Relaxed structures: PbSnS3

Biaxial strain was applied to PbSnS3 in the (0001) plane. Positive strain is tensile. Indices refer to the conventional cell of the ordered crystal (R3m). The atoms and the rest of the lattice relaxed, so that the only stress is the imposed one.

PbSnS3 (R3m), +0.8% biaxial strain in the (0001) plane, relaxed in rev-vdW-DF2 (VASP):
{"group": "R3m", "cell": {"a": 3.858, "c": 28.544}, "sites": [["Pb", "3a", 0, 0, 0.4079], ["S", "3a", 0, 0, 0.2159], ["S", "3a", 0, 0, 0.7941], ["S", "3a", 0, 0, 0.9839], ["Sn", "3a", 0, 0, 0.5982]]}

PbSnS3 (R3m), +1.6% biaxial strain in the (0001) plane, relaxed in rev-vdW-DF2 (VASP):
{"group": "R3m", "cell": {"a": 3.889, "c": 28.116}, "sites": [["Pb", "3a", 0, 0, 0.5925], ["S", "3a", 0, 0, 0.0154], ["S", "3a", 0, 0, 0.206], ["S", "3a", 0, 0, 0.7843], ["Sn", "3a", 0, 0, 0.4018]]}

PbSnS3 (R3m), +2.4% biaxial strain in the (0001) plane, relaxed in rev-vdW-DF2 (VASP):
{"group": "R3m", "cell": {"a": 3.92, "c": 27.715}, "sites": [["Pb", "3a", 0, 0, 0.5929], ["S", "3a", 0, 0, 0.0147], ["S", "3a", 0, 0, 0.2062], ["S", "3a", 0, 0, 0.7845], ["Sn", "3a", 0, 0, 0.4018]]}

PbSnS3 (R3m), +2.4% biaxial strain in the (0001) plane, other dimensions held, relaxed in rev-vdW-DF2 (VASP):
{"group": "R3m", "cell": {"a": 3.92, "c": 28.979}, "sites": [["Pb", "3a", 0, 0, 0.5926], ["S", "3a", 0, 0, 0.0164], ["S", "3a", 0, 0, 0.2081], ["S", "3a", 0, 0, 0.782], ["Sn", "3a", 0, 0, 0.4009]]}
